Relaxed structures: MnCoGe

In MnCoGe, one Mn atom in 12 was replaced by Au, Pb or Bi. All runs used one cell of 36 atoms, in which the atoms and the lattice relaxed.

Au substituting for Mn in MnCoGe (P63/mmc), 1 in 12, spin-polarized, relaxed in r2SCAN:
{"group": "P-31m", "cell": {"a": 7.065, "c": 10.702}, "sites": [["Au", "1a", 0, 0, 0], ["Co", "6k", 0, 0.3273, 0.1275], ["Co", "6k", 0, 0.3308, 0.6231], ["Ge", "6k", 0, 0.335, 0.3752], ["Ge", "6k", 0, 0.3437, 0.8709], ["Mn", "1b", 0, 0, 0.5], ["Mn", "2c", "1/3", "2/3", 0], ["Mn", "2d", "1/3", "2/3", 0.5], ["Mn", "2e", 0, 0, 0.2525], ["Mn", "4h", "1/3", "2/3", 0.2517]]}

Au substituting for Mn in MnCoGe (P63/mmc), 1 in 12, spin-polarized, relaxed in PBEsol:
{"group": "P-31m", "cell": {"a": 6.99, "c": 10.14}, "sites": [["Au", "1a", 0, 0, 0], ["Co", "6k", 0, 0.3254, 0.1291], ["Co", "6k", 0, 0.3306, 0.6222], ["Ge", "6k", 0, 0.3362, 0.3755], ["Ge", "6k", 0, 0.3462, 0.8703], ["Mn", "1b", 0, 0, 0.5], ["Mn", "2c", "1/3", "2/3", 0], ["Mn", "2d", "1/3", "2/3", 0.5], ["Mn", "2e", 0, 0, 0.2597], ["Mn", "4h", "1/3", "2/3", 0.2519]]}

Au substituting for Mn in MnCoGe (P63/mmc), 1 in 12, spin-polarized, relaxed in r2SCAN+rVV10:
{"group": "P-31m", "cell": {"a": 7.044, "c": 10.647}, "sites": [["Au", "1a", 0, 0, 0], ["Co", "6k", 0, 0.3276, 0.1275], ["Co", "6k", 0, 0.3309, 0.6231], ["Ge", "6k", 0, 0.3349, 0.3751], ["Ge", "6k", 0, 0.3435, 0.8711], ["Mn", "1b", 0, 0, 0.5], ["Mn", "2c", "1/3", "2/3", 0], ["Mn", "2d", "1/3", "2/3", 0.5], ["Mn", "2e", 0, 0, 0.2527], ["Mn", "4h", "1/3", "2/3", 0.2514]]}

Pb substituting for Mn in MnCoGe (P63/mmc), 1 in 12, spin-polarized, relaxed in r2SCAN (doubtful: the cell, or its vacuum, may be too small for this result):
{"group": "P-31m", "cell": {"a": 7.085, "c": 10.888}, "sites": [["Co", "6k", 0, 0.3228, 0.1353], ["Co", "6k", 0, 0.3325, 0.6209], ["Ge", "6k", 0, 0.3336, 0.3778], ["Ge", "6k", 0, 0.3511, 0.8591], ["Mn", "1b", 0, 0, 0.5], ["Mn", "2c", "1/3", "2/3", 0], ["Mn", "2d", "1/3", "2/3", 0.5], ["Mn", "2e", 0, 0, 0.2563], ["Mn", "4h", "1/3", "2/3", 0.2549], ["Pb", "1a", 0, 0, 0]]}

Pb substituting for Mn in MnCoGe (P63/mmc), 1 in 12, spin-polarized, relaxed in PBEsol (doubtful: the cell, or its vacuum, may be too small for this result):
{"group": "P-31m", "cell": {"a": 7.009, "c": 10.247}, "sites": [["Co", "6k", 0, 0.3195, 0.1318], ["Co", "6k", 0, 0.3314, 0.6205], ["Ge", "6k", 0, 0.3351, 0.3767], ["Ge", "6k", 0, 0.3557, 0.8607], ["Mn", "1b", 0, 0, 0.5], ["Mn", "2c", "1/3", "2/3", 0], ["Mn", "2d", "1/3", "2/3", 0.5], ["Mn", "2e", 0, 0, 0.2626], ["Mn", "4h", "1/3", "2/3", 0.2546], ["Pb", "1a", 0, 0, 0]]}

Pb substituting for Mn in MnCoGe (P63/mmc), 1 in 12, spin-polarized, relaxed in r2SCAN+rVV10 (doubtful: the cell, or its vacuum, may be too small for this result):
{"group": "P-31m", "cell": {"a": 7.066, "c": 10.796}, "sites": [["Co", "6k", 0, 0.3222, 0.1339], ["Co", "6k", 0, 0.3323, 0.6213], ["Ge", "6k", 0, 0.3338, 0.3774], ["Ge", "6k", 0, 0.3517, 0.8603], ["Mn", "1b", 0, 0, 0.5], ["Mn", "2c", "1/3", "2/3", 0], ["Mn", "2d", "1/3", "2/3", 0.5], ["Mn", "2e", 0, 0, 0.256], ["Mn", "4h", "1/3", "2/3", 0.2546], ["Pb", "1a", 0, 0, 0]]}

Bi substituting for Mn in MnCoGe (P63/mmc), 1 in 12, spin-polarized, relaxed in r2SCAN (doubtful: the cell, or its vacuum, may be too small for this result):
{"group": "P-31m", "cell": {"a": 7.026, "c": 11.311}, "sites": [["Bi", "1a", 0, 0, 0], ["Co", "6k", 0, 0.3282, 0.1645], ["Co", "6k", 0, 0.3328, 0.6159], ["Ge", "6k", 0, 0.3338, 0.3836], ["Ge", "6k", 0, 0.3448, 0.8469], ["Mn", "1b", 0, 0, 0.5], ["Mn", "2c", "1/3", "2/3", 0], ["Mn", "2d", "1/3", "2/3", 0.5], ["Mn", "2e", 0, 0, 0.2644], ["Mn", "4h", "1/3", "2/3", 0.2618]]}

Bi substituting for Mn in MnCoGe (P63/mmc), 1 in 12, spin-polarized, relaxed in PBEsol (doubtful: it relaxed to a cell whose proportions differ from the given one's by over 8%):
{"group": "P-31m", "cell": {"a": 7.017, "c": 10.297}, "sites": [["Bi", "1a", 0, 0, 0], ["Co", "6k", 0, 0.3197, 0.1374], ["Co", "6k", 0, 0.3315, 0.6195], ["Ge", "6k", 0, 0.335, 0.3781], ["Ge", "6k", 0, 0.3568, 0.8589], ["Mn", "1b", 0, 0, 0.5], ["Mn", "2c", "1/3", "2/3", 0], ["Mn", "2d", "1/3", "2/3", 0.5], ["Mn", "2e", 0, 0, 0.2628], ["Mn", "4h", "1/3", "2/3", 0.2564]]}

Bi substituting for Mn in MnCoGe (P63/mmc), 1 in 12, spin-polarized, relaxed in r2SCAN+rVV10 (doubtful: the cell, or its vacuum, may be too small for this result):
{"group": "P-31m", "cell": {"a": 7.007, "c": 11.215}, "sites": [["Bi", "1a", 0, 0, 0], ["Co", "6k", 0, 0.3278, 0.1626], ["Co", "6k", 0, 0.3325, 0.6164], ["Ge", "6k", 0, 0.334, 0.3833], ["Ge", "6k", 0, 0.3455, 0.8484], ["Mn", "1b", 0, 0, 0.5], ["Mn", "2c", "1/3", "2/3", 0], ["Mn", "2d", "1/3", "2/3", 0.5], ["Mn", "2e", 0, 0, 0.2634], ["Mn", "4h", "1/3", "2/3", 0.2611]]}
